Ta2Ru2SiGe (Pm)

Ta2Ru2SiGe was modelled from VPtGe (P21/m) by replacing V by Ta, then replacing 50% of the Ge by Si in an ordered pattern, then replacing Pt by Ru.

We optimised the atoms and lattice with plane-wave r2SCAN in our DFT code, keeping the symmetry. For comparison we relaxed it with the hybrid HSE06 (our DFT code), the machine-learned potential MACE-MPA-0 and the hybrid HISS (our DFT code).

Computing times, on virtual CPUs of a shared AMD EPYC server
Method | k-points | One run
r2SCAN (our DFT code) | 9×11×6 | 2.2 min on 1 CPU
r2SCAN (VASP) | 9×11×6 | not given
MS1 (VASP) | 9×11×6 | not given
r2SCAN+rVV10 (our DFT code) | 9×11×6 | 73 s on 1 CPU
HSE06 (our DFT code) | 7×9×5 | 85 s on 4 CPUs
HISS (our DFT code) | 7×9×5 | 74 s on 4 CPUs
MACE-MPA-0 | n/a | under 1 s on 1 CPU
One run is the wall time to compute the 6-atom cell from scratch, at fixed geometry with those k-points, plus any analysis of its bands, orbitals and charges, which differs between methods.

HSE06 tends to make a metal's bands too wide and its moments too large, so a GGA is often nearer to measurement. HISS tends to make a metal's bands too wide and its moments too large, so a GGA is often nearer to measurement. HISS is a doubly range-separated hybrid on PBE, with exact exchange only at middle range. The density of states is a broadened average over interpolated bands, and can be 20% or more from the value at the Fermi level itself.

Method | Formation energy (eV/atom) | Volume per atom (Å³) | Bulk modulus (GPa) | Density of states at E_F (states/eV per atom)
r2SCAN | −0.241 | 15.12 | n/a | 0.68
HSE06 | −0.331 | 14.99 | n/a | 0.50
MACE-MPA-0 | −0.257 | 15.45 | 176 | n/a
HISS | n/a | 14.87 | n/a | 0.40

It has no band gap in r2SCAN, and the states at the Fermi level are mainly Ru d and Ta d. It has none in HSE06 or HISS either.

At 0 K, MACE-MPA-0 finds no imaginary vibration in a supercell of 24 atoms.

The crystal is monoclinic (Pm). Its primitive cell in POSCAR format:
Ta2Ru2SiGe
1.0
4.3248 0 0.0167
0 3.1725 0
-1.2161 0 6.6073
Ta Si Ge Ru
2 1 1 2
Direct
0.2495 0.75 0.4854
0.755 0.25 0.5087
0.6639 0.75 0.1751
0.3361 0.25 0.8267
0.8159 0.75 0.838
0.1795 0.25 0.1661